Relaxed structures: GeBi2Te4

A uniaxial stress strained GeBi2Te4 along [0001]. Positive strain is tensile. The atoms and the rest of the lattice relaxed, so that the only stress is the imposed one.

GeBi2Te4 (R-3m), relaxed in optPBE-vdW (VASP):
{"group": "R-3m", "cell": {"a": 4.414, "c": 42.504}, "sites": [["Bi", "6c", 0, 0, 0.4228], ["Ge", "3a", 0, 0, 0], ["Te", "6c", 0, 0, 0.1309], ["Te", "6c", 0, 0, 0.2936]]}

GeBi2Te4 (R-3m), -0.5% uniaxial strain along [0001], relaxed in r2SCAN+rVV10 (our DFT code):
{"group": "R-3m", "cell": {"a": 4.338, "c": 41.765}, "sites": [["Bi", "6c", 0, 0, 0.4226], ["Ge", "3a", 0, 0, 0], ["Te", "6c", 0, 0, 0.131], ["Te", "6c", 0, 0, 0.2939]]}

GeBi2Te4 (R-3m), -0.5% uniaxial strain along [0001], relaxed in rVV10 (our DFT code):
{"group": "R-3m", "cell": {"a": 4.439, "c": 41.628}, "sites": [["Bi", "6c", 0, 0, 0.4245], ["Ge", "3a", 0, 0, 0], ["Te", "6c", 0, 0, 0.1335], ["Te", "6c", 0, 0, 0.2928]]}

GeBi2Te4 (R-3m), -1% uniaxial strain along [0001], relaxed in r2SCAN+rVV10 (our DFT code):
{"group": "R-3m", "cell": {"a": 4.342, "c": 41.555}, "sites": [["Bi", "6c", 0, 0, 0.4228], ["Ge", "3a", 0, 0, 0], ["Te", "6c", 0, 0, 0.1313], ["Te", "6c", 0, 0, 0.2938]]}

GeBi2Te4 (R-3m), -1% uniaxial strain along [0001], relaxed in rVV10 (our DFT code):
{"group": "R-3m", "cell": {"a": 4.445, "c": 41.419}, "sites": [["Bi", "6c", 0, 0, 0.4247], ["Ge", "3a", 0, 0, 0], ["Te", "6c", 0, 0, 0.1337], ["Te", "6c", 0, 0, 0.2927]]}

GeBi2Te4 (R-3m), -1.5% uniaxial strain along [0001], relaxed in r2SCAN+rVV10 (our DFT code):
{"group": "R-3m", "cell": {"a": 4.348, "c": 41.345}, "sites": [["Bi", "6c", 0, 0, 0.423], ["Ge", "3a", 0, 0, 0], ["Te", "6c", 0, 0, 0.1316], ["Te", "6c", 0, 0, 0.2938]]}

GeBi2Te4 (R-3m), -1.5% uniaxial strain along [0001], relaxed in rVV10 (our DFT code):
{"group": "R-3m", "cell": {"a": 4.453, "c": 41.21}, "sites": [["Bi", "6c", 0, 0, 0.4248], ["Ge", "3a", 0, 0, 0], ["Te", "6c", 0, 0, 0.1339], ["Te", "6c", 0, 0, 0.2927]]}

GeBi2Te4 (R-3m), -1.5% uniaxial strain along [0001], relaxed in LDA (VASP):
{"group": "R-3m", "cell": {"a": 4.316, "c": 39.738}, "sites": [["Bi", "6c", 0, 0, 0.4247], ["Ge", "3a", 0, 0, 0], ["Te", "6c", 0, 0, 0.1354], ["Te", "6c", 0, 0, 0.2931]]}

GeBi2Te4 (R-3m), -1.5% uniaxial strain along [0001], relaxed in optPBE-vdW (VASP):
{"group": "R-3m", "cell": {"a": 4.429, "c": 41.859}, "sites": [["Bi", "6c", 0, 0, 0.4235], ["Ge", "3a", 0, 0, 0], ["Te", "6c", 0, 0, 0.1319], ["Te", "6c", 0, 0, 0.2933]]}

GeBi2Te4 (R-3m), -1.5% uniaxial strain along [0001], other dimensions held, relaxed in r2SCAN+rVV10 (our DFT code):
{"group": "R-3m", "cell": {"a": 4.333, "c": 41.345}, "sites": [["Bi", "6c", 0, 0, 0.4231], ["Ge", "3a", 0, 0, 0], ["Te", "6c", 0, 0, 0.1318], ["Te", "6c", 0, 0, 0.2937]]}

GeBi2Te4 (R-3m), -1.5% uniaxial strain along [0001], other dimensions held, relaxed in rVV10 (our DFT code):
{"group": "R-3m", "cell": {"a": 4.434, "c": 41.21}, "sites": [["Bi", "6c", 0, 0, 0.4248], ["Ge", "3a", 0, 0, 0], ["Te", "6c", 0, 0, 0.1341], ["Te", "6c", 0, 0, 0.2927]]}
